Relaxed structures from a DFT study of interstitial C in AlN (P63mc)

They can include metastable forms and reference structures, such as a clean host or a free molecule. Learned potentials proposed many of the starting structures, and made any amorphous part.

A periodic cell (Al32CN32, charge +1, net moment 1 μB), relaxed in DD-RSH-CAM:
65
Lattice="7.7677 2.6908 -4.9791 -1.5535 8.0724 -4.9791 7.7677 2.6908 4.9791" pbc="T T T"
N 4.638 9.809 -8.042
N 7.831 9.799 -8.04
Al 6.232 8.97 -7.45
Al 3.106 8.924 -7.433
N 7.781 6.384 -5.665
N 6.225 9.001 -5.555
N 9.348 8.98 -5.553
N 4.683 6.283 -5.538
N 3.119 8.962 -5.537
N 10.899 11.664 -5.549
Al 7.76 4.568 -5.333
Al 4.683 4.489 -4.957
Al 0.025 7.185 -4.96
Al 6.223 7.209 -4.981
Al 9.335 7.193 -4.974
Al 10.896 9.874 -4.96
Al 12.443 12.563 -4.962
Al 3.125 7.17 -4.947
Al 4.667 9.847 -4.928
Al 7.791 9.837 -4.919
N 7.564 4.982 -3.467
N 1.588 4.474 -3.096
N 3.131 7.172 -3.052
N 9.353 7.214 -3.064
N 12.416 7.193 -3.052
N 6.188 7.269 -3.066
N 4.672 9.883 -3.053
N 10.894 9.86 -3.063
N 13.975 9.879 -3.088
N 4.658 4.474 -3.043
N 10.923 4.475 -3.045
N 7.789 9.861 -3.037
C 7.843 4.023 -2.754
Al 3.097 3.581 -2.46
Al 1.609 6.23 -2.473
Al 4.684 6.284 -2.467
Al 10.888 6.276 -2.458
Al 3.163 8.965 -2.462
Al 9.363 8.997 -2.463
Al 12.443 8.976 -2.463
Al 7.761 6.562 -2.432
Al 6.211 9.03 -2.449
Al 6 3.416 -2.332
Al 9.615 3.4 -2.308
N 1.562 0.911 -0.589
N 3.107 3.584 -0.56
N 4.674 6.28 -0.576
N 7.779 6.274 -0.585
N 10.899 6.275 -0.567
N 13.981 6.275 -0.614
N 6.236 8.988 -0.558
N 9.342 8.972 -0.574
N 6.188 3.581 -0.489
N 9.385 3.57 -0.47
Al 3.117 1.791 0.028
Al 4.635 4.506 0.048
Al 7.785 4.472 0.036
Al 6.205 7.191 0.014
Al 9.358 7.18 0.006
Al 10.929 4.501 0.063
N 10.908 4.487 1.945
N 7.777 4.501 1.952
Al 7.776 6.341 2.433
Al 6.187 3.593 2.469
Al 9.36 3.583 2.481
